Relaxed structures: Ga8P3As4Sb

One point defect at a time was put into Ga8P3As4Sb: Ga vacancy (site 3 of 8); P-on-As antisite (site 3 of 4). The perfect cell has 32 atoms. Its lattice was held, and the atoms relaxed.

Ga8P3As4Sb (Pm), relaxed in r2SCAN+SOC:
{"group": "Pm", "cell": {"a": 6.913, "b": 3.992, "c": 13.232, "beta": 100.05}, "sites": [["As", "1a", 0.0651, 0, 0.1837], ["As", "1a", 0.5596, 0, 0.6908], ["As", "1b", 0.0679, 0.5, 0.694], ["As", "1b", 0.5557, 0.5, 0.1812], ["Ga", "1a", 0.2526, 0, 0.7581], ["Ga", "1a", 0.4822, 0, 0.5022], ["Ga", "1a", 0.7469, 0, 0.238], ["Ga", "1a", 0.9999, 0, 0.9942], ["Ga", "1b", 0.0234, 0.5, 0.507], ["Ga", "1b", 0.2493, 0.5, 0.2534], ["Ga", "1b", 0.496, 0.5, 0.9936], ["Ga", "1b", 0.7505, 0.5, 0.7537], ["P", "1a", 0.3129, 0, 0.9379], ["P", "1b", 0.3135, 0.5, 0.4384], ["P", "1b", 0.8121, 0.5, 0.937], ["Sb", "1a", 0.8124, 0, 0.4367]]}

A neutral Ga vacancy (site 3 of 8) in Ga8P3As4Sb (Pm), 32-atom cell, relaxed in r2SCAN:
31
Lattice="0 -7.9858 0 6.9136 3.9929 -0.0016 -2.3074 -3.9929 13.0308" pbc="T T T"
Ga 3.434 -5.989 0.089
Ga 6.872 -3.993 0.064
Ga 3.434 -1.997 0.089
Ga 6.897 0 0.075
P 1.121 -5.996 0.831
P 4.573 -3.993 0.805
P 1.121 -1.989 0.831
P 4.558 0 0.854
Ga 1.074 -5.995 3.232
Ga 4.511 -3.993 3.157
Ga 1.074 -1.991 3.232
Ga 4.431 0 3.276
As 5.646 -1.995 4.005
As 5.646 1.995 4.005
As 2.248 -3.993 4.066
As 2.108 0 4.214
Ga 5.598 -5.878 6.451
Ga 5.598 -2.108 6.451
Ga 2.488 -3.993 6.552
Sb 0.679 -7.986 7.036
P 3.416 -6.003 7.323
Sb -0.003 -3.993 7.313
P 3.416 -1.983 7.323
Ga 3.531 -5.947 9.686
Ga 3.531 -2.039 9.686
Ga 0.163 -7.986 9.814
Ga -0.012 -3.993 9.911
As 1.241 -5.958 10.649
As 4.717 -3.993 10.589
As 1.241 -2.027 10.649
As 4.577 0 10.626

A neutral Ga vacancy (site 3 of 8) in Ga8P3As4Sb (Pm), 32-atom cell, relaxed in PBEsol:
31
Lattice="0 -7.9723 0 6.8982 3.9861 -0.005 -2.3089 -3.9861 12.9993" pbc="T T T"
Ga 3.42 -5.98 0.092
Ga 6.851 -3.986 0.061
Ga 3.42 -1.993 0.092
Ga 6.877 0 0.067
P 1.114 -5.987 0.827
P 4.557 -3.986 0.799
P 1.114 -1.985 0.827
P 4.549 0 0.854
Ga 4.498 -3.986 3.148
Ga 1.078 -5.992 3.225
Ga 1.078 -1.98 3.225
Ga 4.434 0 3.275
As 5.641 -2.001 4.005
As 5.641 2.001 4.005
As 2.237 -3.986 4.059
As 2.121 0 4.226
Ga 5.593 -5.819 6.455
Ga 2.464 -3.986 6.543
Ga 5.593 -2.153 6.455
Sb 0.849 -7.972 6.998
P 3.372 -6.02 7.288
Sb -0.032 -3.986 7.285
P 3.372 -1.953 7.288
Ga 3.499 -5.938 9.65
Ga 3.499 -2.034 9.65
Ga 0.145 -7.972 9.771
Ga -0.032 -3.986 9.88
As 4.69 -3.986 10.544
As 1.22 -5.947 10.619
As 1.22 -2.025 10.619
As 4.543 0 10.594

A neutral Ga vacancy (site 3 of 8) in Ga8P3As4Sb (Pm), 32-atom cell, relaxed in r2SCAN+SOC:
31
Lattice="0 -7.9837 0 6.9132 3.9919 -0.0014 -2.3071 -3.9919 13.0296" pbc="T T T"
Ga 3.435 -5.988 0.089
Ga 6.873 -3.992 0.064
Ga 3.435 -1.996 0.089
Ga 6.898 0 0.075
P 1.122 -5.995 0.831
P 4.573 -3.992 0.805
P 1.122 -1.989 0.831
P 4.559 0 0.853
Ga 1.077 -5.994 3.232
Ga 4.512 -3.992 3.157
Ga 1.077 -1.989 3.232
Ga 4.431 0 3.274
As 5.648 -1.994 4.004
As 5.648 1.994 4.004
As 2.249 -3.992 4.065
As 2.111 0 4.214
Ga 5.594 -5.88 6.449
Ga 5.594 -2.103 6.449
Ga 2.49 -3.992 6.551
Sb 0.661 -7.984 7.041
P 3.416 -6.002 7.323
Sb -0.002 -3.992 7.313
P 3.416 -1.981 7.323
Ga 3.531 -5.945 9.684
Ga 3.531 -2.038 9.684
Ga 0.161 -7.984 9.815
Ga -0.012 -3.992 9.911
As 1.241 -5.957 10.648
As 4.716 -3.992 10.59
As 1.241 -2.027 10.648
As 4.577 0 10.625

A neutral P-on-As antisite (site 3 of 4) in Ga8P3As4Sb (Pm), 32-atom cell, relaxed in r2SCAN:
32
Lattice="0 -7.9858 0 6.9136 3.9929 -0.0016 -2.3074 -3.9929 13.0308" pbc="T T T"
Ga 3.472 -1.996 0.027
Ga -0.012 -7.989 0.073
Ga 3.473 -5.989 0.078
Ga -0.012 -3.99 0.073
P 1.155 -5.989 0.817
P 4.605 -3.988 0.794
P 1.161 -1.996 0.81
P 4.605 -0.005 0.794
Ga 4.607 -3.991 3.143
Ga 4.607 -0.002 3.143
Ga 1.157 -5.989 3.206
Ga 1.159 -1.996 3.205
As 2.332 -3.993 4.026
As 5.738 -1.996 3.981
As 2.332 0.001 4.026
As 5.737 1.996 3.992
Ga 5.61 -5.989 6.448
Ga 5.612 -1.996 6.418
Ga 2.429 -3.993 6.486
Ga 2.429 0 6.486
P 3.437 -5.989 7.334
P 3.45 -1.996 7.318
Sb -0.002 -7.978 7.351
Sb -0.002 -4.001 7.351
Ga 3.467 -1.996 9.733
Ga 3.422 -5.989 9.756
Ga 0.018 -7.942 9.947
Ga 0.018 -4.037 9.947
As 4.585 -3.992 10.636
As 4.585 -0.001 10.636
P 1.181 -5.989 10.674
As 1.179 -1.996 10.666

A neutral P-on-As antisite (site 3 of 4) in Ga8P3As4Sb (Pm), 32-atom cell, relaxed in PBEsol:
32
Lattice="0 -7.9723 0 6.8982 3.9861 -0.005 -2.3089 -3.9861 12.9993" pbc="T T T"
Ga 3.464 -1.993 0.026
Ga -0.012 -7.975 0.075
Ga 3.465 -5.979 0.077
Ga -0.012 -3.983 0.075
P 1.152 -5.979 0.812
P 4.594 -3.981 0.787
P 1.159 -1.993 0.805
P 4.594 -0.005 0.787
Ga 4.596 -3.986 3.13
Ga 4.596 -0.001 3.13
Ga 1.153 -5.979 3.196
Ga 1.155 -1.993 3.196
As 2.325 -3.987 4.015
As 5.723 -1.993 3.965
As 2.325 0.001 4.015
As 5.723 1.993 3.981
Ga 5.593 -5.979 6.432
Ga 5.593 -1.993 6.397
Ga 2.422 -3.986 6.47
Ga 2.422 0 6.47
Sb -0.005 -7.962 7.335
P 3.424 -5.979 7.316
Sb -0.005 -3.996 7.335
P 3.436 -1.993 7.299
Ga 3.409 -5.979 9.729
Ga 3.455 -1.993 9.704
Ga 0.014 -7.926 9.924
Ga 0.014 -4.033 9.924
P 1.176 -5.979 10.648
As 4.568 -3.985 10.607
As 1.173 -1.993 10.636
As 4.568 -0.001 10.607

A neutral P-on-As antisite (site 3 of 4) in Ga8P3As4Sb (Pm), 32-atom cell, relaxed in r2SCAN+SOC:
32
Lattice="0 -7.9837 0 6.9132 3.9919 -0.0014 -2.3071 -3.9919 13.0296" pbc="T T T"
Ga 3.472 -1.996 0.026
Ga -0.012 -7.987 0.073
Ga 3.473 -5.988 0.078
Ga -0.012 -3.989 0.073
P 1.155 -5.988 0.817
P 4.605 -3.987 0.794
P 1.162 -1.996 0.809
P 4.605 -0.005 0.794
Ga 4.606 -3.99 3.143
Ga 4.606 -0.002 3.143
Ga 1.157 -5.988 3.205
Ga 1.158 -1.996 3.204
As 2.331 -3.992 4.026
As 5.738 -1.996 3.981
As 2.331 0 4.026
As 5.736 1.996 3.991
Ga 5.609 -5.988 6.446
Ga 5.613 -1.996 6.418
Ga 2.43 -3.991 6.485
Ga 2.43 -0.001 6.485
P 3.437 -5.988 7.334
P 3.451 -1.996 7.318
Sb -0.001 -7.977 7.351
Sb -0.001 -3.999 7.351
Ga 3.467 -1.996 9.732
Ga 3.422 -5.988 9.756
Ga 0.018 -7.94 9.946
Ga 0.018 -4.036 9.946
As 4.585 -3.991 10.635
As 4.585 -0.001 10.635
P 1.181 -5.988 10.673
As 1.18 -1.996 10.665
